Magnetic moments of BiCrVO6 (P42nm)

The starting structure is that of SbCrVO6 (P42nm), with Sb replaced by Bi.

VASP relaxed the atoms and the lattice in PBE+U, with PBE PAW potentials (O, V_pv, Cr_pv, Bi), a 520 eV cutoff, Gaussian smearing of 0.05 eV, U = 3.25 eV on V d, U = 3.7 eV on Cr d and 5×5×3 k-points along the computed cell's own vectors. r2SCAN was run once at that geometry, with no U, from the same starting spins. Its potential for Cr has the 3p shell in the core. The spins are collinear and spin–orbit coupling is left out, so no moment has an orbital part. An atom's moment is the part within a sphere round it, so the atoms' moments needn't add up to the cell's. In a test, such moments on V to Ni lay typically 0.2 to 0.4 μB from measured ordered moments. In a test, a search of spin orders like the one below ended with antiparallel spins for three in four known antiferromagnets, and with parallel ones for seven in eight ferromagnets.

Computing times, on virtual CPUs of a shared server
Method | k-points | Work | Runs | Total CPU time
PBE+U (VASP) | 5×5×3 | 1 cell of 18 atoms, relaxed | 6 | 42 min
r2SCAN (VASP) | 5×5×3 | 1 cell of 18 atoms, fixed geometry | 1 | 31 min
A total includes any relaxation, mostly from another method's geometry, and further runs for band edges, spin states, other properties or references, whose cells and meshes can differ.

The PBE+U formation energy is against the pure elements, each relaxed by the same method but with no U on V or Cr. It includes the fitted corrections of Wang et al. (2021) that the Materials Project uses: −0.687 eV for each O, −1.700 eV for each V and −1.999 eV for each Cr. In a test on known compounds, such values lay typically 0.05 eV per atom from measured enthalpies, and over 0.18 in one case of ten. It doesn't show whether the crystal is stable against other compounds.

The crystal is tetragonal (P42nm). Its 18-atom cell in fractional coordinates:
a, b, c = 4.715, 4.715, 9.483 Å; α, β, γ = 90°, 90°, 90°
O 0.3024 0.6976 0.8464
O 0.6976 0.3024 0.8464
O 0.8024 0.8024 0.3464
O 0.1976 0.1976 0.3464
O 0.2938 0.7062 0.4907
O 0.7062 0.2938 0.4907
O 0.7938 0.7938 0.9907
O 0.2062 0.2062 0.9907
O 0.3214 0.6786 0.1633
O 0.6786 0.3214 0.1633
O 0.8214 0.8214 0.6633
O 0.1786 0.1786 0.6633
V 0 0 0.4992
V 0.5 0.5 0.9992
Cr 0.5 0.5 0.3335
Cr 0 0 0.8335
Bi 0 0 0.1665
Bi 0.5 0.5 0.6665

Spin moments in μB, in the same order of atoms:
PBE+U: 0.02 0.02 −0.02 −0.02 0.00 0.00 0.00 0.00 0.06 0.06 −0.06 −0.06 0.94 −0.94 −2.89 2.89 0.01 −0.01
r2SCAN: 0.03 0.03 −0.03 −0.03 0.00 0.00 0.00 0.00 0.07 0.07 −0.07 −0.07 0.78 −0.78 −2.78 2.78 0.01 −0.01

Net spin moment of the 18-atom cell: PBE+U gives 0.00 μB, r2SCAN gives 0.00 μB
Formation energy: PBE+U gives −1.995 eV/atom
Volume: PBE+U gives 11.71 Å³ per atom

In PBE+U the state given has antiparallel spins that cancel, and a gap at the computed k-points. Its spins started with sizes of 3 μB on V and 4 μB on Cr. The crystal was first relaxed from a start with parallel spins, and two other patterns of signs were then tried at that geometry. The lower lay 5 meV per atom of Cr or V below the first state, so it was relaxed in its turn and is the one given. The first had parallel spins, with a net moment of 8.00 μB for this cell. So small a difference leaves the true order open. The relaxation kept the symmetry of the atoms and their starting spins. Any distortions of under 0.02 Å were then averaged out.